Relaxed structures: Ca2MgAu

In Ca2MgAu, a fraction x of the Au atoms was replaced by Ag. Every composition used one cell of 12 atoms with 3 of these sites, and the atoms and the lattice relaxed.

Ca2MgAu (Cmmm), relaxed in PBEsol (our DFT code):
{"group": "Cmmm", "cell": {"a": 5.13, "b": 5.136, "c": 7.984}, "sites": [["Au", "2c", 0, 0.5, 0.5], ["Ca", "4k", 0, 0, 0.2869], ["Mg", "2b", 0, 0.5, 0]]}

Ca2MgAu (Cmmm), relaxed in AM05 (VASP):
{"group": "Cmmm", "cell": {"a": 5.144, "b": 5.149, "c": 8.005}, "sites": [["Au", "2c", 0, 0.5, 0.5], ["Ca", "4k", 0, 0, 0.2863], ["Mg", "2b", 0, 0.5, 0]]}

Ca2MgAu (Cmmm), relaxed in MS0 (VASP):
{"group": "Cmmm", "cell": {"a": 5.24, "b": 5.252, "c": 7.957}, "sites": [["Au", "2c", 0, 0.5, 0.5], ["Ca", "4k", 0, 0, 0.2854], ["Mg", "2b", 0, 0.5, 0]]}

Ca2MgAu (Cmmm), relaxed in r2SCAN (our DFT code):
{"group": "Cmmm", "cell": {"a": 5.172, "b": 5.181, "c": 8.101}, "sites": [["Au", "2c", 0, 0.5, 0.5], ["Ca", "4k", 0, 0, 0.2872], ["Mg", "2b", 0, 0.5, 0]]}

Ca2MgAu (Cmmm), relaxed in HSE06 (our DFT code):
{"group": "Cmmm", "cell": {"a": 5.232, "b": 5.241, "c": 8.108}, "sites": [["Au", "2c", 0, 0.5, 0.5], ["Ca", "4k", 0, 0, 0.2851], ["Mg", "2b", 0, 0.5, 0]]}

Ca2MgAu (Cmmm), relaxed in LDA (SIESTA):
{"group": "Cmmm", "cell": {"a": 5.046, "b": 5.048, "c": 7.775}, "sites": [["Au", "2c", 0, 0.5, 0.5], ["Ca", "4k", 0, 0, 0.2832], ["Mg", "2b", 0, 0.5, 0]]}

Ca6Mg3AgAu2 (Cmmm), relaxed in AM05 (VASP):
{"group": "Cmmm", "cell": {"a": 5.159, "b": 15.496, "c": 8.034}, "sites": [["Ag", "2c", 0, 0.5, 0.5], ["Au", "4j", 0, 0.1619, 0.5], ["Ca", "4k", 0, 0, 0.2806], ["Ca", "8n", 0, 0.3308, 0.2852], ["Mg", "2b", 0, 0.5, 0], ["Mg", "4i", 0, 0.1667, 0]]}

Ca6Mg3AgAu2 (Cmmm), relaxed in MS0 (VASP):
{"group": "Cmmm", "cell": {"a": 5.252, "b": 15.863, "c": 7.979}, "sites": [["Ag", "2c", 0, 0.5, 0.5], ["Au", "4j", 0, 0.1624, 0.5], ["Ca", "4k", 0, 0, 0.2804], ["Ca", "8n", 0, 0.3305, 0.2848], ["Mg", "2b", 0, 0.5, 0], ["Mg", "4i", 0, 0.1664, 0]]}

Ca6Mg3AgAu2 (Cmmm), relaxed in r2SCAN (our DFT code):
{"group": "Cmmm", "cell": {"a": 5.187, "b": 15.568, "c": 8.147}, "sites": [["Ag", "2c", 0, 0.5, 0.5], ["Au", "4j", 0, 0.1614, 0.5], ["Ca", "4k", 0, 0, 0.2813], ["Ca", "8n", 0, 0.3307, 0.2864], ["Mg", "2b", 0, 0.5, 0], ["Mg", "4i", 0, 0.1669, 0]]}

Ca6Mg3AgAu2 (Cmmm), relaxed in HSE06 (our DFT code):
{"group": "Cmmm", "cell": {"a": 5.235, "b": 15.937, "c": 8.084}, "sites": [["Ag", "2d", 0, 0, 0.5], ["Au", "4j", 0, 0.3386, 0.5], ["Ca", "4l", 0, 0.5, 0.2776], ["Ca", "8n", 0, 0.1694, 0.2824], ["Mg", "2a", 0, 0, 0], ["Mg", "4i", 0, 0.3334, 0]]}

Ca6Mg3AgAu2 (Cmmm), relaxed in LDA (SIESTA):
{"group": "Cmmm", "cell": {"a": 5.07, "b": 15.208, "c": 7.766}, "sites": [["Ag", "2c", 0, 0.5, 0.5], ["Au", "4j", 0, 0.1639, 0.5], ["Ca", "4k", 0, 0, 0.2793], ["Ca", "8n", 0, 0.3313, 0.282], ["Mg", "2b", 0, 0.5, 0], ["Mg", "4i", 0, 0.1661, 0]]}

Ca6Mg3Ag2Au (Cmmm), relaxed in r2SCAN (our DFT code):
{"group": "Cmmm", "cell": {"a": 5.223, "b": 15.718, "c": 8.092}, "sites": [["Ag", "4j", 0, 0.1716, 0.5], ["Au", "2c", 0, 0.5, 0.5], ["Ca", "4k", 0, 0, 0.2835], ["Ca", "8n", 0, 0.3363, 0.2792], ["Mg", "2b", 0, 0.5, 0], ["Mg", "4i", 0, 0.167, 0]]}

Ca2MgAg (Cmmm), relaxed in PBEsol (our DFT code):
{"group": "Cmmm", "cell": {"a": 5.216, "b": 5.229, "c": 7.932}, "sites": [["Ag", "2c", 0, 0.5, 0.5], ["Ca", "4k", 0, 0, 0.2769], ["Mg", "2b", 0, 0.5, 0]]}

Ca2MgAg (Cmmm), relaxed in LDA (SIESTA):
{"group": "Cmmm", "cell": {"a": 5.142, "b": 5.148, "c": 7.678}, "sites": [["Ag", "2c", 0, 0.5, 0.5], ["Ca", "4k", 0, 0, 0.2752], ["Mg", "2b", 0, 0.5, 0]]}
